Computed properties of SnGeTe3S (P1)

SnGeTe3S was derived from GeS2 (I-42d) by making a 1 + 1 superlattice of Ge and Sn (001) planes, then replacing 75% of the S by Te in an ordered pattern.

Structure relaxed by PBEsol in the program GPAW. Relaxed separately: the machine-learned potential PET-MAD-S 1.6+D3(BJ).

Computing times, on virtual CPUs of a shared Intel Xeon server
Method | k-points | One run
PBEsol (GPAW) | 5×5×5 | 3.7 min on 2 CPUs
PET-MAD-S 1.6+D3(BJ) | n/a | under 1 s on 1 CPU
One run is the wall time to compute the 6-atom cell from scratch, at fixed geometry with those k-points, plus any analysis of its bands, orbitals and charges, which differs between methods.

The cell's proportions changed by 24% as it relaxed. The formation energy's elemental references include the S8 molecule.

Method | Formation energy (eV/atom) | Volume per atom (Å³) | Bulk modulus (GPa)
PBEsol | −0.084 | 31.56 | n/a
PET-MAD-S 1.6+D3(BJ) | −0.184 | 32.52 | 19

It has no band gap in PBEsol. r2SCAN in the program VASP has no result, as it relaxes the crystal to another structure. MS1 in the program VASP has no result, as it relaxes the crystal to another structure.

At 0 K, PET-MAD-S 1.6+D3(BJ) finds no imaginary vibration in a supercell of 48 atoms.

The crystal is triclinic (P1). Its primitive cell in extended XYZ format, in Å:
6
Lattice="6.0037 -0.169 -0.025 -0.1577 5.6169 -0.2436 -3.0939 2.7109 5.5182" pbc="T T T"
S -1.623 7.18 3.979
Te 4.239 3.62 0.786
Te 1.395 3.957 4.109
Te 1.161 1.579 1.697
Sn 3.057 5.559 2.484
Ge -3.139 8.192 5.275

Sn has 1 S at 2.45 and 3 Te at 2.82 to 2.84 Å; Ge has 1 S at 2.24 and 3 Te at 2.63 to 2.64 Å.